Crystal record: SrTeWO6 (P3)

SrTeWO6 was built from BaTeWO6 (P3) by replacing Ba by Sr.

r2SCAN: meta-GGA DFT (VASP), gave the structure
HSE06: hybrid DFT (VASP), relaxed for itself
PBEsol: plane-wave DFT (VASP), relaxed for itself
PET-OMat-S: machine-learned potential, relaxed for itself

Computing times, on virtual CPUs of a shared Intel Xeon server
Method | k-points | One run
r2SCAN (VASP) | 5×5×5 | not given
PBEsol (VASP) | 5×5×5 | not given
MS2 (GPAW) | 5×5×5 | 7.1 min on 2 CPUs
mTASK (VASP) | 5×5×5 | not given
DD-r2SCANH (VASP) | 3×3×3 | not given
HSE06 (VASP) | 3×3×3 | not given
PET-OMat-S | n/a | under 1 s on 1 CPU
One run is the wall time to compute the 9-atom cell from scratch, at fixed geometry with those k-points, plus any analysis of its bands, orbitals and charges, which differs between methods. One run of DD-r2SCANH (VASP) leaves out the run for its permittivity. Semilocal runs correct the energies, forces and stresses of HSE06 (VASP) for a coarse k-mesh, and a single run's time leaves them out.

Spin-orbit coupling is left out of the properties listed below, though the crystal holds Te and W. The HSE06 k-mesh is coarse, which can put its gap about 0.05 eV off.

Property | Method and value
Band gap (eV) | r2SCAN gives 3.29, HSE06 gives 4.19, PBEsol gives 2.84
Formation energy (eV/atom) | r2SCAN gives −2.222, HSE06 gives −2.058, PBEsol gives −2.122
Volume per atom (Å³) | r2SCAN gives 15.14, HSE06 gives 15.40, PBEsol gives 15.00, PET-OMat-S gives 15.80
Mean static permittivity | PBEsol gives 30.3
Bulk modulus (GPa) | r2SCAN gives 55, PBEsol gives 60, PET-OMat-S gives 57
Harmonic-mean electron mass (m_e) | r2SCAN gives 2.042, HSE06 gives 2.044
Mean electronic permittivity | PBEsol gives 4.58

In r2SCAN the valence edge is mainly O p; the conduction edge is mainly W d.

At 0 K, PBEsol finds no imaginary vibration at the zone centre.

data_SrTeWO6
_symmetry_space_group_name_H-M 'P3'
_symmetry_Int_Tables_number 143
_cell_length_a 5.599
_cell_length_b 5.599
_cell_length_c 5.019
_cell_angle_alpha 90
_cell_angle_beta 90
_cell_angle_gamma 120
loop_
_atom_site_label
_atom_site_fract_x
_atom_site_fract_y
_atom_site_fract_z
O1 0.5661 0.0035 0.2265
O2 0.0955 0.3491 0.6618
Te1 0.6667 0.3333 0.4257
Sr1 0 0 0.0172
W1 0.3333 0.6667 0.502

Sr has 6 O at 2.50 to 2.66 Å; Te has 3 O at 1.92 Å; W has 6 O at 1.79 to 2.17 Å.